Monoclinic LuSbAs from first principles

The starting structure is that of LaSb2 (Cmce), with La replaced by Lu and half of the Sb replaced by As in one ordered arrangement.

PBEsol: plane-wave DFT (VASP), gave the structure
PET-OMat-S: machine-learned potential, relaxed for itself

Computing times, on virtual CPUs of a shared server
Method | k-points | One run
PBEsol (VASP) | 8×8×2 | 3.7 min on 6 CPUs
TPSS (VASP) | 8×8×2 | 11 min on 6 CPUs
PET-OMat-S | n/a | under 1 s on 1 CPU
One run is the wall time to compute the 12-atom cell from scratch, at fixed geometry with those k-points, plus any analysis of its bands, orbitals and charges, which differs between methods.

The density of states is a broadened average over interpolated bands, and can be 20% or more from the value at the Fermi level itself.

The crystal is monoclinic (C2). Its primitive cell in extended XYZ format, in Å:
12
Lattice="-2.8183 -0.0039 2.8873 2.8183 -0.0039 2.8873 0 16.9686 0.001" pbc="T T T"
As -0.632 3.068 4.26
As -0.632 13.893 1.515
As -2.163 -0.004 2.887
As -0.675 8.48 2.888
Sb 0.654 5.241 1.387
Sb 0.654 11.719 4.389
Sb 2.142 8.48 2.888
Sb 0.651 -0.004 2.887
Lu 0.624 10.839 1.499
Lu -0.622 14.583 4.401
Lu -0.622 2.378 1.375
Lu 0.624 6.122 4.277

At 0 K, PET-OMat-S finds no imaginary vibration in a supercell of 48 atoms.

Formation energy (eV/atom): PBEsol gives −0.775, PET-OMat-S gives −0.726
Volume per atom (Å³): PBEsol gives 23.01, PET-OMat-S gives 24.08
Bulk modulus (GPa): PET-OMat-S gives 68
Density of states within 0.4 eV of E_F (states/eV per atom): PBEsol gives 0.28

It has no band gap in PBEsol.